Relaxed structures: Li5HF4

In Li5HF4, one Li atom in 20 (site 2 of 3) was replaced by Zn or Pd. All runs used one cell of 40 atoms, in which the atoms and the lattice relaxed.

Li5HF4 (R-3m), relaxed in r2SCAN:
{"group": "R-3m", "cell": {"a": 2.823, "c": 34.69}, "sites": [["F", "6c", 0, 0, 0.0996], ["F", "6c", 0, 0, 0.3001], ["H", "3b", 0, 0, 0.5], ["Li", "3a", 0, 0, 0], ["Li", "6c", 0, 0, 0.2006], ["Li", "6c", 0, 0, 0.3997]]}

Li5HF4 (R-3m), relaxed in r2SCAN+D3(BJ)-ATM:
{"group": "R-3m", "cell": {"a": 2.807, "c": 34.492}, "sites": [["F", "6c", 0, 0, 0.0997], ["F", "6c", 0, 0, 0.3001], ["H", "3b", 0, 0, 0.5], ["Li", "3a", 0, 0, 0], ["Li", "6c", 0, 0, 0.2005], ["Li", "6c", 0, 0, 0.3998]]}

Zn substituting for Li (site 2 of 3) in Li5HF4 (R-3m), 1 in 20, spin-polarized, relaxed in r2SCAN (doubtful: the result may have an error that comes from the set-up or the analysis):
{"group": "R3m", "cell": {"a": 5.692, "c": 36.433}, "sites": [["F", "3a", 0, 0, 0.0993], ["F", "3a", 0, 0, 0.2994], ["F", "3a", 0, 0, 0.6968], ["F", "3a", 0, 0, 0.9052], ["F", "9b", 0.0024, 0.5012, 0.2998], ["F", "9b", 0.0037, 0.5018, 0.6959], ["F", "9b", 0.0236, 0.5118, 0.0907], ["F", "9b", 0.1677, 0.3354, 0.236], ["H", "3a", 0, 0, 0.498], ["H", "9b", 0.0195, 0.5098, 0.5073], ["Li", "3a", 0, 0, 0], ["Li", "3a", 0, 0, 0.2064], ["Li", "3a", 0, 0, 0.3931], ["Li", "3a", 0, 0, 0.6036], ["Li", "9b", 0.003, 0.5015, 0.6031], ["Li", "9b", 0.0102, 0.5051, 0.2067], ["Li", "9b", 0.0119, 0.5059, 0.3973], ["Li", "9b", 0.1672, 0.3345, 0.3329], ["Li", "9b", 0.1759, 0.3518, 0.1233], ["Zn", "3a", 0, 0, 0.8196]]}

Zn substituting for Li (site 2 of 3) in Li5HF4 (R-3m), 1 in 20, spin-polarized, relaxed in PBEsol (doubtful: the result may have an error that comes from the set-up or the analysis):
{"group": "R3m", "cell": {"a": 5.713, "c": 36.029}, "sites": [["F", "3a", 0, 0, 0.1], ["F", "3a", 0, 0, 0.2993], ["F", "3a", 0, 0, 0.6975], ["F", "3a", 0, 0, 0.9029], ["F", "9b", 0.0015, 0.5007, 0.2996], ["F", "9b", 0.0034, 0.5017, 0.6968], ["F", "9b", 0.0227, 0.5114, 0.0928], ["F", "9b", 0.1677, 0.3353, 0.2352], ["H", "3a", 0, 0, 0.4992], ["H", "9b", 0.0102, 0.5051, 0.504], ["Li", "3a", 0, 0, 0.0004], ["Li", "3a", 0, 0, 0.2056], ["Li", "3a", 0, 0, 0.3947], ["Li", "3a", 0, 0, 0.6031], ["Li", "9b", 0.0028, 0.5014, 0.6025], ["Li", "9b", 0.01, 0.505, 0.3986], ["Li", "9b", 0.012, 0.506, 0.205], ["Li", "9b", 0.167, 0.3341, 0.3333], ["Li", "9b", 0.1734, 0.3469, 0.1261], ["Zn", "3a", 0, 0, 0.8161]]}

Zn substituting for Li (site 2 of 3) in Li5HF4 (R-3m), 1 in 20, spin-polarized, relaxed in r2SCAN+D3(BJ)-ATM (doubtful: the result may have an error that comes from the set-up or the analysis):
{"group": "R3m", "cell": {"a": 5.661, "c": 36.114}, "sites": [["F", "3a", 0, 0, 0.0994], ["F", "3a", 0, 0, 0.2994], ["F", "3a", 0, 0, 0.6969], ["F", "3a", 0, 0, 0.9045], ["F", "9b", 0.002, 0.501, 0.2997], ["F", "9b", 0.0037, 0.5019, 0.6961], ["F", "9b", 0.0233, 0.5116, 0.0912], ["F", "9b", 0.1677, 0.3353, 0.2358], ["H", "3a", 0, 0, 0.4984], ["H", "9b", 0.0164, 0.5082, 0.5067], ["Li", "3a", 0, 0, 0.2059], ["Li", "3a", 0, 0, 0.3934], ["Li", "3a", 0, 0, 0.6034], ["Li", "3a", 0, 0, 0], ["Li", "9b", 0.0026, 0.5013, 0.6029], ["Li", "9b", 0.0108, 0.5054, 0.3975], ["Li", "9b", 0.0109, 0.5055, 0.2063], ["Li", "9b", 0.1673, 0.3345, 0.3329], ["Li", "9b", 0.1753, 0.3506, 0.1241], ["Zn", "3a", 0, 0, 0.8187]]}

Pd substituting for Li (site 2 of 3) in Li5HF4 (R-3m), 1 in 20, relaxed in r2SCAN (doubtful: the result may have an error that comes from the set-up or the analysis):
{"group": "R3m", "cell": {"a": 5.672, "c": 35.727}, "sites": [["F", "3a", 0, 0, 0.0979], ["F", "3a", 0, 0, 0.2994], ["F", "3a", 0, 0, 0.6981], ["F", "3a", 0, 0, 0.9047], ["F", "9b", 0.0004, 0.5002, 0.9011], ["F", "9b", 0.0017, 0.5008, 0.6974], ["F", "9b", 0.0027, 0.5014, 0.2999], ["F", "9b", 0.0149, 0.5075, 0.0943], ["H", "3a", 0, 0, 0.4996], ["H", "9b", 0.1674, 0.3349, 0.8338], ["Li", "3a", 0, 0, 0.0005], ["Li", "3a", 0, 0, 0.2044], ["Li", "3a", 0, 0, 0.3961], ["Li", "3a", 0, 0, 0.6026], ["Li", "9b", 0.0028, 0.5014, 0.6025], ["Li", "9b", 0.0064, 0.5032, 0.3987], ["Li", "9b", 0.0079, 0.5039, 0.2044], ["Li", "9b", 0.1672, 0.3343, 0.3335], ["Li", "9b", 0.1718, 0.3436, 0.1273], ["Pd", "3a", 0, 0, 0.818]]}

Pd substituting for Li (site 2 of 3) in Li5HF4 (R-3m), 1 in 20, relaxed in PBEsol (doubtful: the result may have an error that comes from the set-up or the analysis):
{"group": "R3m", "cell": {"a": 5.686, "c": 35.844}, "sites": [["F", "3a", 0, 0, 0.0981], ["F", "3a", 0, 0, 0.2993], ["F", "3a", 0, 0, 0.6982], ["F", "3a", 0, 0, 0.9046], ["F", "9b", 0.0005, 0.5003, 0.9008], ["F", "9b", 0.0017, 0.5008, 0.6974], ["F", "9b", 0.0029, 0.5015, 0.2999], ["F", "9b", 0.015, 0.5075, 0.0944], ["H", "3a", 0, 0, 0.4995], ["H", "9b", 0.0009, 0.5004, 0.5003], ["Li", "3a", 0, 0, 0.0006], ["Li", "3a", 0, 0, 0.2044], ["Li", "3a", 0, 0, 0.3962], ["Li", "3a", 0, 0, 0.6026], ["Li", "9b", 0.0031, 0.5015, 0.6024], ["Li", "9b", 0.0066, 0.5033, 0.399], ["Li", "9b", 0.0076, 0.5038, 0.2043], ["Li", "9b", 0.1672, 0.3344, 0.3336], ["Li", "9b", 0.1719, 0.3437, 0.1275], ["Pd", "3a", 0, 0, 0.8181]]}

Pd substituting for Li (site 2 of 3) in Li5HF4 (R-3m), 1 in 20, relaxed in r2SCAN+D3(BJ)-ATM (doubtful: the result may have an error that comes from the set-up or the analysis):
{"group": "R3m", "cell": {"a": 5.639, "c": 35.506}, "sites": [["F", "3a", 0, 0, 0.0955], ["F", "3a", 0, 0, 0.3019], ["F", "3a", 0, 0, 0.7005], ["F", "3a", 0, 0, 0.902], ["F", "9b", 0.1669, 0.3338, 0.4322], ["F", "9b", 0.1676, 0.3352, 0.6358], ["F", "9b", 0.1679, 0.3359, 0.0334], ["F", "9b", 0.174, 0.3479, 0.2389], ["H", "3a", 0, 0, 0.5003], ["H", "9b", 0.0029, 0.5015, 0.4995], ["Li", "3a", 0, 0, 0.3975], ["Li", "3a", 0, 0, 0.6039], ["Li", "3a", 0, 0, 0.7959], ["Li", "3a", 0, 0, 0.9996], ["Li", "9b", 0.001, 0.5005, 0.9999], ["Li", "9b", 0.0099, 0.5049, 0.2057], ["Li", "9b", 0.1679, 0.3358, 0.731], ["Li", "9b", 0.1696, 0.3391, 0.9346], ["Li", "9b", 0.1707, 0.3414, 0.1291], ["Pd", "3a", 0, 0, 0.1822]]}
